Relaxed structures: Zr6CN3

Biaxial strain was applied to Zr6CN3 in the (0001) plane. Positive strain is tensile. The atoms and the rest of the lattice relaxed, so that the only stress is the imposed one.

Zr6CN3 (R3), -1.5% biaxial strain in the (0001) plane, relaxed in r2SCAN (VASP):
{"group": "R3", "cell": {"a": 5.59, "c": 15.985}, "sites": [["C", "3a", 0, 0, 0.839], ["N", "3a", 0, 0, 0.1616], ["N", "3a", 0, 0, 0.3377], ["N", "3a", 0, 0, 0.662], ["Zr", "9b", 0.0003, 0.6734, 0.7503], ["Zr", "9b", 0.0041, 0.3257, 0.2496]]}

Zr6CN3 (R3), -1.5% biaxial strain in the (0001) plane, relaxed in PBE (Quantum ESPRESSO):
{"group": "R3", "cell": {"a": 5.596, "c": 15.995}, "sites": [["C", "3a", 0, 0, 0.839], ["N", "3a", 0, 0, 0.1614], ["N", "3a", 0, 0, 0.338], ["N", "3a", 0, 0, 0.6619], ["Zr", "9b", 0.0002, 0.6734, 0.7503], ["Zr", "9b", 0.0038, 0.3256, 0.2496]]}

Zr6CN3 (R3), -3% biaxial strain in the (0001) plane, relaxed in r2SCAN (VASP):
{"group": "R3", "cell": {"a": 5.504, "c": 16.153}, "sites": [["C", "3a", 0, 0, 0.1617], ["N", "3a", 0, 0, 0.3373], ["N", "3a", 0, 0, 0.6628], ["N", "3a", 0, 0, 0.8377], ["Zr", "9b", 0.006, 0.6671, 0.9164], ["Zr", "9b", 0.0109, 0.3404, 0.417]]}

Zr6CN3 (R3), -3% biaxial strain in the (0001) plane, relaxed in PBE (Quantum ESPRESSO):
{"group": "R3", "cell": {"a": 5.51, "c": 16.168}, "sites": [["C", "3a", 0, 0, 0.8383], ["N", "3a", 0, 0, 0.162], ["N", "3a", 0, 0, 0.3375], ["N", "3a", 0, 0, 0.6626], ["Zr", "9b", 0.0004, 0.6727, 0.7502], ["Zr", "9b", 0.0036, 0.3262, 0.2497]]}

Zr6CN3 (R3), -4.5% biaxial strain in the (0001) plane, relaxed in r2SCAN (VASP):
{"group": "R3", "cell": {"a": 5.419, "c": 16.343}, "sites": [["C", "3a", 0, 0, 0.1624], ["N", "3a", 0, 0, 0.3367], ["N", "3a", 0, 0, 0.6633], ["N", "3a", 0, 0, 0.8371], ["Zr", "9b", 0.0053, 0.6672, 0.9165], ["Zr", "9b", 0.0102, 0.3398, 0.417]]}

Zr6CN3 (R3), -4.5% biaxial strain in the (0001) plane, relaxed in PBE (Quantum ESPRESSO):
{"group": "R3", "cell": {"a": 5.425, "c": 16.366}, "sites": [["C", "3a", 0, 0, 0.1623], ["N", "3a", 0, 0, 0.3368], ["N", "3a", 0, 0, 0.663], ["N", "3a", 0, 0, 0.8373], ["Zr", "9b", 0.0053, 0.6672, 0.9165], ["Zr", "9b", 0.01, 0.3398, 0.417]]}

Zr6CN3 (R3), -4.5% biaxial strain in the (0001) plane, other dimensions held, relaxed in r2SCAN (VASP):
{"group": "R3", "cell": {"a": 5.419, "c": 15.83}, "sites": [["C", "3a", 0, 0, 0.1619], ["N", "3a", 0, 0, 0.337], ["N", "3a", 0, 0, 0.6628], ["N", "3a", 0, 0, 0.8376], ["Zr", "9b", 0.0043, 0.6671, 0.9165], ["Zr", "9b", 0.0095, 0.3389, 0.417]]}

Zr6CN3 (R3), -4.5% biaxial strain in the (0001) plane, other dimensions held, relaxed in PBE (Quantum ESPRESSO):
{"group": "R3", "cell": {"a": 5.425, "c": 15.836}, "sites": [["C", "3a", 0, 0, 0.1619], ["N", "3a", 0, 0, 0.337], ["N", "3a", 0, 0, 0.6626], ["N", "3a", 0, 0, 0.8378], ["Zr", "9b", 0.0042, 0.6671, 0.9166], ["Zr", "9b", 0.0093, 0.3389, 0.417]]}
